Relaxed structures: Pt5AgCu3Al3

The amount of Au in Pt5AgCu3Al3 was varied, by putting it in place of one Pt atom (next to 2 Ag, 4 Al, 4 Cu and 2 Pt) in cells of 24 and 12 atoms. In each cell the atoms and the lattice relaxed.

Au substituting for Pt (next to 2 Ag, 4 Al, 4 Cu and 2 Pt) in Pt5AgCu3Al3 (P2/m), 10% Au, relaxed in PBEsol (VASP):
{"group": "C2/m", "cell": {"a": 11.15, "b": 7.182, "c": 8.831, "beta": 109.21}, "sites": [["Ag", "4i", 0.2499, 0, 0.5004], ["Al", "4g", 0, 0.2506, 0], ["Al", "8j", 0.1652, 0.2558, 0.6822], ["Au", "2c", 0, 0, 0.5], ["Cu", "4e", 0.25, 0.25, 0], ["Cu", "8j", 0.0841, 0.2516, 0.3319], ["Pt", "2d", 0, 0.5, 0.5], ["Pt", "4i", 0.0815, 0.5, 0.8354], ["Pt", "4i", 0.0824, 0, 0.8333], ["Pt", "4i", 0.1665, 0, 0.1662], ["Pt", "4i", 0.1692, 0.5, 0.1681]]}

Au substituting for Pt (next to 2 Ag, 4 Al, 4 Cu and 2 Pt) in Pt5AgCu3Al3 (P2/m), 20% Au, relaxed in PBEsol (VASP):
12
Lattice="-3.6275 0 0 0 1.7034 -5.304 0 -8.7685 0.0461" pbc="T T T"
Cu 0 -4.447 -4.41
Pt -1.814 -0.038 -4.408
Pt -1.814 -6.175 -3.508
Al 0 -1.631 -3.45
Cu 0 0.852 -2.652
Au -1.814 -3.533 -2.629
Al 0 -5.435 -1.808
Pt -1.814 -0.89 -1.75
Pt -1.814 -7.027 -0.85
Cu 0 -2.618 -0.848
Ag -1.814 -4.384 0.023
Al 0 0 0
